SrPd2AsGe (I4mm)

This crystal was built from SrPd2AsSb (I4mm; itself made from SrPd2As2 by substitution) by replacing Sb by Ge.

Structure relaxed by r2SCAN in the program VASP. Relaxed separately: PBEsol (VASP) and the machine-learned potential PET-MAD-S 1.6.

Computing times, on virtual CPUs of a shared Intel Xeon server
Method | k-points | One run
r2SCAN (VASP) | 8×8×8 | not given
r2SCAN (GPAW) | 8×8×8 | 6.2 min on 4 CPUs
PBEsol (VASP) | 8×8×8 | not given
LAK (VASP) | 8×8×8 | not given
PET-MAD-S 1.6 | n/a | under 1 s on 1 CPU
One run is the wall time to compute the 5-atom cell from scratch, at fixed geometry with those k-points, plus any analysis of its bands, orbitals and charges, which differs between methods.

The density of states is a broadened average over interpolated bands, and can be 20% or more from the value at the Fermi level itself.

Property | Method and value
Formation energy (eV/atom) | r2SCAN gives −0.813, PBEsol gives −0.780, PET-MAD-S 1.6 gives −0.809
Volume per atom (Å³) | r2SCAN gives 19.83, PBEsol gives 19.37, PET-MAD-S 1.6 gives 19.85
Bulk modulus (GPa) | PET-MAD-S 1.6 gives 81
Density of states at E_F (states/eV per atom) | r2SCAN gives 0.45, PBEsol gives 0.49

It has no band gap in r2SCAN.

At 0 K, PET-MAD-S 1.6 finds no imaginary vibration in a supercell of 40 atoms.

The crystal is tetragonal (I4mm). Its primitive cell in extended XYZ format, in Å:
5
Lattice="-4.3918 0 0 0 4.3918 0 2.1959 -2.1959 -5.1411" pbc="T T T"
As -2.196 2.196 -1.25
Sr 0 0 -0.022
Pd -2.196 0 -2.593
Pd 0 2.196 -2.593
Ge 0 0 -3.825